Relaxed structures: Ga2Se2Te

The amount of Al in Ga2Se2Te was varied, by putting it in place of one Ga atom in cells of 20 and 10 atoms. In each cell the atoms and the lattice relaxed.

Ga2Se2Te (I41md), relaxed in r2SCAN+rVV10 (VASP):
{"group": "I4_1md", "cell": {"a": 7.285, "c": 10.68}, "sites": [["Ga", "8b", 0, 0.2251, 0.7499], ["Se", "8b", 0, 0.2495, 0.9757], ["Te", "4a", 0, 0, 0.3492]]}

Al substituting for Ga in Ga2Se2Te (I41md), 12.5% Al, relaxed in HSE06 (VASP):
20
Lattice="0 7.335 -0.0094 7.3474 0 0 0 0.0139 -10.8726" pbc="T T T"
Ga 0 5.697 -10.878
Te 3.674 3.702 -9.745
Se 0 1.869 -8.456
Se 0 5.496 -8.457
Ga 1.656 3.682 -8.16
Ga 5.691 3.682 -8.16
Te 3.674 7.327 -7.002
Se 1.86 3.68 -5.737
Se 5.487 3.68 -5.737
Ga 3.674 2.016 -5.424
Al 3.674 5.285 -5.431
Te 0 0.01 -4.306
Se 3.674 1.825 -3.004
Se 3.674 5.529 -3.039
Ga 2.017 0.008 -2.721
Ga 5.33 0.008 -2.721
Te 0 3.665 -1.59
Se 1.816 7.334 -0.31
Se 5.531 7.334 -0.31
Ga 0 1.651 -0.002

Al substituting for Ga in Ga2Se2Te (I41md), 12.5% Al, relaxed in PBEsol (VASP):
20
Lattice="0 7.2577 -0.0098 7.2677 0 0 0 0.0146 -10.6888" pbc="T T T"
Te 3.634 3.679 -9.642
Se 0 1.816 -8.283
Se 0 5.474 -8.279
Ga 1.64 3.645 -8.026
Ga 5.628 3.645 -8.026
Te 3.634 7.255 -6.953
Se 1.801 3.636 -5.606
Se 5.466 3.636 -5.606
Ga 3.634 1.994 -5.336
Al 3.634 5.231 -5.344
Te 0 7.257 -4.303
Se 3.634 1.836 -2.92
Se 3.634 5.432 -2.946
Ga 1.994 0.005 -2.677
Ga 5.273 0.005 -2.677
Te 0 3.631 -1.626
Se 1.831 0.001 -0.261
Se 5.436 0.001 -0.261
Ga 0 1.637 -0.009
Ga 0 5.624 -0.007

Al substituting for Ga in Ga2Se2Te (I41md), 12.5% Al, relaxed in r2SCAN (VASP):
20
Lattice="0 7.3319 -0.0059 7.342 0 0 0 0.0088 -10.8134" pbc="T T T"
Te 3.671 3.696 -9.71
Se 0 1.855 -8.399
Se 0 5.493 -8.399
Ga 1.654 3.674 -8.117
Ga 5.688 3.674 -8.117
Te 3.671 7.325 -6.98
Se 1.852 3.675 -5.696
Se 5.49 3.675 -5.696
Ga 3.671 2.014 -5.396
Al 3.671 5.278 -5.402
Te 0 0.009 -4.296
Se 3.671 1.829 -2.978
Se 3.671 5.521 -3.01
Ga 2.017 0.007 -2.704
Ga 5.325 0.007 -2.704
Te 0 3.665 -1.596
Se 1.821 0 -0.287
Se 5.521 0 -0.287
Ga 0 1.65 -0.002
Ga 0 5.682 -0.004

Al substituting for Ga in Ga2Se2Te (I41md), 25% Al, relaxed in HSE06 (VASP):
10
Lattice="0 -7.329 0.0182 -7.3555 0 0 3.6778 -3.651 -5.4261" pbc="T T T"
Al -3.678 -9.372 -5.403
Ga -3.678 -5.309 -5.41
Te 0 -7.292 -4.289
Se -3.678 -9.125 -3.011
Se -3.678 -5.499 -2.987
Ga -5.337 -7.312 -2.705
Ga -2.018 -7.312 -2.705
Te 0 -3.683 -1.551
Se -5.541 -7.325 -0.281
Se -1.815 -7.325 -0.281

Al substituting for Ga in Ga2Se2Te (I41md), 25% Al, relaxed in PBEsol (VASP):
10
Lattice="0 -7.2438 0.0195 -7.2662 0 0 3.6331 -3.6074 -5.3332" pbc="T T T"
Al -3.633 -9.258 -5.315
Ga -3.633 -5.245 -5.318
Te 0 -7.204 -4.278
Se -3.633 -9.059 -2.918
Se -3.633 -5.399 -2.9
Ga -5.274 -7.229 -2.661
Ga -1.992 -7.229 -2.661
Te 0 -3.632 -1.595
Se -5.432 -7.243 -0.24
Se -1.834 -7.243 -0.24

Al substituting for Ga in Ga2Se2Te (I41md), 25% Al, relaxed in r2SCAN (VASP):
10
Lattice="0 -7.3212 0.0132 -7.3445 0 0 3.6722 -3.6508 -5.3995" pbc="T T T"
Al -3.672 -9.371 -5.379
Ga -3.672 -5.308 -5.387
Te 0 -7.286 -4.289
Se -3.672 -9.123 -2.989
Se -3.672 -5.485 -2.966
Ga -5.329 -7.304 -2.697
Ga -2.016 -7.304 -2.697
Te 0 -3.679 -1.563
Se -5.524 -7.32 -0.275
Se -1.821 -7.32 -0.275

Al substituting for Ga in Ga2Se2Te (I41md), 25% Al, relaxed in r2SCAN+rVV10 (VASP):
10
Lattice="0 -7.2697 0.0105 -7.2902 0 0 3.6451 -3.627 -5.3338" pbc="T T T"
Al -3.645 -9.303 -5.314
Ga -3.645 -5.271 -5.33
Te 0 -7.241 -4.277
Se -3.645 -9.078 -2.928
Se -3.645 -5.434 -2.915
Ga -5.29 -7.255 -2.667
Ga -2 -7.255 -2.667
Te 0 -3.652 -1.587
Se -5.466 -7.266 -0.252
Se -1.824 -7.266 -0.252
